Relaxed structures: Lu2Ge2O7

Films of Lu2Ge2O7 with (110) faces were cut to different thicknesses. Each has the bulk's composition, and bare surfaces. Indices refer to the conventional cell of the ordered crystal (C2/m). The in-plane lattice was held at the bulk's, and all atoms relaxed.

Lu2Ge2O7 (C2/m), relaxed in r2SCAN+D3(BJ):
{"group": "C2/m", "cell": {"a": 6.851, "b": 8.955, "c": 4.941, "beta": 102.26}, "sites": [["Ge", "4i", 0.2317, 0, 0.4092], ["Lu", "4g", 0, 0.3065, 0], ["O", "2c", 0, 0, 0.5], ["O", "4i", 0.0973, 0.5, 0.2741], ["O", "8j", 0.2404, 0.1611, 0.2121]]}

The (110) surface of Lu2Ge2O7 (C2/m), 5.4 Å film, relaxed in HSE06:
11
Lattice="4.9528 -0.0043 0 -0.7327 5.624 0 0 0 17.3492" pbc="T T F"
O 1.52 1.14 6.541
O 3.403 3.548 6.523
Lu -0.108 4.948 7.17
Ge 2.376 2.414 7.334
O 1.217 3.556 8.126
O 3.203 1.625 8.675
O -0.497 5.322 9.224
Ge 4.03 0.836 10.015
Lu 0.828 3.93 10.18
O -0.067 2.114 10.809
O 2.27 5.326 10.826

The (110) surface of Lu2Ge2O7 (C2/m), 5.4 Å film, relaxed in PBEsol:
11
Lattice="4.9597 0 0 -0.7288 5.599 0 0 0 17.3492" pbc="T T F"
O 1.506 1.129 6.532
O 3.422 3.547 6.508
Lu -0.118 4.934 7.19
Ge 2.384 2.406 7.317
O 1.218 3.56 8.114
O 3.209 1.621 8.675
O -0.49 5.28 9.235
Ge 4.033 0.836 10.032
Lu 0.847 3.907 10.159
O -0.049 2.112 10.818
O 2.267 5.294 10.841

The (110) surface of Lu2Ge2O7 (C2/m), 5.4 Å film, relaxed in r2SCAN:
11
Lattice="4.9576 -0.0045 0 -0.7336 5.6102 0 0 0 17.3492" pbc="T T F"
O 1.511 1.138 6.54
O 3.41 3.542 6.52
Lu -0.112 4.937 7.177
Ge 2.378 2.409 7.331
O 1.219 3.553 8.124
O 3.206 1.621 8.675
O -0.498 5.304 9.226
Ge 4.033 0.833 10.018
Lu 0.832 3.919 10.172
O -0.057 2.108 10.809
O 2.268 5.31 10.829

The (110) surface of Lu2Ge2O7 (C2/m), 5.4 Å film, relaxed in r2SCAN+D3(BJ):
11
Lattice="4.9429 -0.0003 0 -0.7267 5.5898 0 0 0 17.3492" pbc="T T F"
O 1.509 1.134 6.533
O 3.405 3.531 6.511
Lu -0.112 4.923 7.178
Ge 2.375 2.401 7.326
O 1.219 3.542 8.122
O 3.198 1.618 8.675
O -0.493 5.284 9.227
Ge 4.02 0.834 10.023
Lu 0.838 3.903 10.172
O -0.057 2.102 10.817
O 2.264 5.294 10.838

The (110) surface of Lu2Ge2O7 (C2/m), 10.7 Å film, relaxed in HSE06:
22
Lattice="4.9528 -0.0043 0 -0.7327 5.624 0 0 0 22.7085" pbc="T T F"
O 3.36 3.624 6.434
O 1.673 1.106 6.755
Lu -0.071 4.911 7.167
Ge 2.434 2.518 7.393
O 1.22 3.572 8.186
O 3.504 2.058 8.737
O 4.194 5.212 9.132
Ge 3.962 0.837 9.899
Lu 0.672 3.838 10.321
O 2.599 0.101 10.695
O 0.005 1.816 10.955
O 2.175 3.066 11.754
O -0.42 4.78 12.013
Lu 1.507 1.044 12.388
Ge 3.17 4.04 12.81
O 2.206 5.289 13.576
O 3.628 2.819 13.971
O 0.959 1.309 14.523
Ge -0.255 2.363 15.315
Lu 1.518 5.594 15.541
O 0.506 3.775 15.953
O 3.771 1.252 16.274

The (110) surface of Lu2Ge2O7 (C2/m), 10.7 Å film, relaxed in PBEsol:
22
Lattice="4.9597 0 0 -0.7288 5.599 0 0 0 22.7085" pbc="T T F"
O 3.435 3.671 6.453
O 1.754 1.129 6.809
Lu -0.015 4.939 7.21
Ge 2.511 2.563 7.428
O 1.266 3.61 8.212
O 3.598 2.15 8.799
O 4.22 5.212 9.146
Ge 3.97 0.851 9.935
Lu 0.652 3.81 10.317
O 2.587 0.095 10.699
O 0.002 1.817 11.023
O 2.185 3.045 11.686
O -0.401 4.767 12.009
Lu 1.534 1.052 12.391
Ge 3.177 4.011 12.774
O 2.197 5.249 13.563
O 3.548 2.712 13.91
O 0.921 1.252 14.497
Ge 4.635 2.299 15.28
Lu 1.472 5.522 15.499
O 0.432 3.733 15.9
O 3.711 1.191 16.255

The (110) surface of Lu2Ge2O7 (C2/m), 10.7 Å film, relaxed in r2SCAN:
22
Lattice="4.9576 -0.0045 0 -0.7336 5.6102 0 0 0 22.7085" pbc="T T F"
O 3.425 3.668 6.457
O 1.755 1.141 6.809
Lu -0.016 4.95 7.198
Ge 2.503 2.569 7.431
O 1.266 3.609 8.208
O 3.579 2.139 8.79
O 4.207 5.227 9.141
Ge 3.967 0.852 9.921
Lu 0.647 3.818 10.32
O 2.588 0.106 10.682
O -0.004 1.809 11.01
O 2.185 3.06 11.698
O -0.407 4.763 12.026
Lu 1.534 1.051 12.388
Ge 3.172 4.012 12.787
O 2.198 5.248 13.568
O 3.559 2.726 13.919
O 0.915 1.26 14.5
Ge 4.635 2.295 15.278
Lu 1.464 5.529 15.51
O 0.426 3.729 15.899
O 3.714 1.197 16.252

The (110) surface of Lu2Ge2O7 (C2/m), 10.7 Å film, relaxed in r2SCAN+D3(BJ):
22
Lattice="4.9429 -0.0003 0 -0.7267 5.5898 0 0 0 22.7085" pbc="T T F"
O 3.474 3.699 6.465
O 1.829 1.173 6.837
Lu 0.037 4.982 7.212
Ge 2.56 2.611 7.454
O 1.308 3.636 8.219
O 3.632 2.192 8.824
O 4.209 5.238 9.142
Ge 3.958 0.867 9.938
Lu 0.627 3.797 10.314
O 2.571 0.116 10.67
O -0.012 1.801 11.054
O 2.19 3.053 11.655
O -0.392 4.737 12.039
Lu 1.552 1.057 12.395
Ge 3.163 3.986 12.77
O 2.186 5.206 13.567
O 3.49 2.662 13.885
O 0.871 1.218 14.49
Ge 4.562 2.243 15.254
Lu 1.416 5.462 15.496
O 0.35 3.681 15.871
O 3.648 1.154 16.243

The (110) surface of Lu2Ge2O7 (C2/m), 16.1 Å film, relaxed in HSE06:
33
Lattice="4.9528 -0.0043 0 -0.7327 5.624 0 0 0 28.0679" pbc="T T F"
O 3.348 3.637 6.422
O 1.658 1.128 6.727
Lu -0.082 4.93 7.139
Ge 2.416 2.535 7.379
O 1.202 3.594 8.169
O 3.454 2.076 8.746
O 4.19 5.246 9.098
Ge 3.961 0.856 9.891
Lu 0.678 3.87 10.305
O 2.604 0.115 10.701
O -0.002 1.868 10.922
O 2.138 3.091 11.869
O -0.502 4.876 11.877
Lu 1.455 1.046 12.383
Ge 3.143 4.179 12.794
O 2.147 5.373 13.59
O 3.929 3.252 14.034
O 0.758 1.135 14.477
Ge -0.238 2.329 15.274
Lu 1.451 5.463 15.685
O 3.407 1.632 16.191
O 0.768 3.418 16.199
O 2.908 4.641 17.146
O 1.034 0.769 17.367
Lu 2.228 2.638 17.763
Ge 4.63 0.024 18.177
O 3.668 1.258 18.97
O -0.548 4.432 19.322
O 1.704 2.914 19.899
Ge 0.49 3.974 20.688
Lu 2.988 1.578 20.929
O 1.248 5.38 21.341
O 4.511 2.867 21.646

The (110) surface of Lu2Ge2O7 (C2/m), 16.1 Å film, relaxed in PBEsol:
33
Lattice="4.9597 0 0 -0.7288 5.599 0 0 0 28.0679" pbc="T T F"
O 3.366 3.636 6.443
O 1.677 1.104 6.772
Lu -0.076 4.905 7.182
Ge 2.437 2.526 7.412
O 1.201 3.584 8.201
O 3.488 2.12 8.804
O 4.2 5.216 9.121
Ge 3.96 0.85 9.932
Lu 0.668 3.841 10.317
O 2.589 0.096 10.729
O -0.013 1.869 10.976
O 2.13 3.064 11.86
O -0.503 4.868 11.863
Lu 1.452 1.041 12.396
Ge 3.142 4.164 12.785
O 2.145 5.366 13.593
O 3.937 3.241 14.034
O 0.77 1.117 14.475
Ge -0.227 2.318 15.283
Lu 1.464 5.441 15.672
O 3.419 1.614 16.205
O 0.785 3.419 16.208
O 2.928 4.614 17.092
O 1.056 0.788 17.339
Lu 2.247 2.642 17.75
Ge 4.643 0.034 18.136
O 3.675 1.267 18.947
O 4.387 4.362 19.264
O 1.714 2.898 19.867
Ge 0.478 3.956 20.656
Lu 2.991 1.578 20.886
O 1.239 5.379 21.296
O 4.509 2.846 21.625

The (110) surface of Lu2Ge2O7 (C2/m), 16.1 Å film, relaxed in r2SCAN:
33
Lattice="4.9576 -0.0045 0 -0.7336 5.6102 0 0 0 28.0679" pbc="T T F"
O 3.359 3.647 6.441
O 1.678 1.129 6.768
Lu -0.075 4.929 7.168
Ge 2.432 2.546 7.408
O 1.205 3.598 8.193
O 3.477 2.117 8.785
O 4.188 5.241 9.114
Ge 3.958 0.863 9.913
Lu 0.667 3.859 10.316
O 2.593 0.117 10.708
O -0.014 1.87 10.959
O 2.137 3.084 11.865
O -0.502 4.873 11.879
Lu 1.456 1.048 12.392
Ge 3.146 4.172 12.793
O 2.149 5.368 13.591
O 3.933 3.244 14.034
O 0.759 1.124 14.477
Ge -0.238 2.321 15.275
Lu 1.452 5.444 15.676
O 3.41 1.62 16.189
O 0.771 3.408 16.203
O 2.922 4.622 17.109
O 1.049 0.765 17.36
Lu 2.241 2.633 17.752
Ge 4.641 0.014 18.155
O 3.678 1.247 18.954
O -0.569 4.375 19.283
O 1.703 2.895 19.875
Ge 0.476 3.946 20.659
Lu 2.983 1.563 20.9
O 1.23 5.363 21.3
O 4.507 2.841 21.626

The (110) surface of Lu2Ge2O7 (C2/m), 16.1 Å film, relaxed in r2SCAN+D3(BJ):
33
Lattice="4.9429 -0.0003 0 -0.7267 5.5898 0 0 0 28.0679" pbc="T T F"
O 3.361 3.654 6.442
O 1.697 1.138 6.777
Lu -0.066 4.932 7.176
Ge 2.442 2.557 7.417
O 1.21 3.6 8.198
O 3.482 2.143 8.801
O 4.18 5.241 9.119
Ge 3.945 0.878 9.925
Lu 0.667 3.851 10.316
O 2.579 0.129 10.709
O -0.021 1.877 10.98
O 2.136 3.08 11.862
O -0.494 4.863 11.879
Lu 1.453 1.055 12.399
Ge 3.144 4.163 12.791
O 2.151 5.359 13.59
O 3.924 3.236 14.034
O 0.754 1.112 14.478
Ge -0.239 2.308 15.277
Lu 1.453 5.417 15.669
O 3.399 1.609 16.189
O 0.769 3.391 16.206
O 2.926 4.595 17.088
O 1.053 0.753 17.358
Lu 2.238 2.62 17.751
Ge 4.629 0.004 18.143
O 3.668 1.231 18.948
O 4.366 4.329 19.267
O 1.695 2.871 19.87
Ge 0.463 3.915 20.651
Lu 2.971 1.54 20.892
O 1.208 5.334 21.291
O 4.487 2.817 21.626
